Crystal record: CdMg2As2 (P-3m1)

This crystal was built from CaMg2Bi2 (P-3m1) by replacing Bi by As, then replacing Ca by Cd.

How was it computed?
VASP relaxed the cell in PBE, with PBE PAW potentials (Mg, As, Cd), a 520 eV cutoff, Gaussian smearing of 0.02 eV. A copy was also relaxed with the machine-learned potential MACE-MPA-0+D3(BJ) and SCAN (GPAW).

Computing times, on virtual CPUs of a shared server
Method | k-points | One run
PBE (VASP) | 6×6×3 | not given
SCAN (GPAW) | 6×6×3 | 2.8 min on 2 CPUs
MACE-MPA-0+D3(BJ) | n/a | under 1 s on 1 CPU
One run is the wall time to compute the 5-atom cell from scratch, at fixed geometry with those k-points, plus any analysis of its bands, orbitals and charges, which differs between methods.

A machine-learned potential finds that this structure, once disturbed, distorts and gains at least 57 meV per atom.

Where are the atoms?
data_CdMg2As2
_symmetry_space_group_name_H-M 'P-3m1'
_symmetry_Int_Tables_number 164
_cell_length_a 4.364
_cell_length_b 4.364
_cell_length_c 6.852
_cell_angle_alpha 90
_cell_angle_beta 90
_cell_angle_gamma 120
loop_
_atom_site_label
_atom_site_fract_x
_atom_site_fract_y
_atom_site_fract_z
Mg1 0.6667 0.3333 0.3567
Cd1 0 0 0
As1 0.3333 0.6667 0.239

What does the calculation predict?
Property | PBE | MACE-MPA-0+D3(BJ) | SCAN
Band gap (eV) | 0.18 | n/a | 0.59
Formation energy (eV/atom) | −0.379 | −0.365 | −0.457
Volume per atom (Å³) | 22.60 | 21.84 | 21.90
Harmonic-mean hole mass (m_e) | n/a | n/a | 0.37
Highest TO phonon at Γ (cm⁻¹) | 261 | 275 | n/a

The PBE gap is so narrow that the bands may be crossed or inverted.

What is known of its stability?
At 0 K, PBE finds it unstable against strain, though PBE in the program Quantum ESPRESSO finds no imaginary vibration at the zone centre.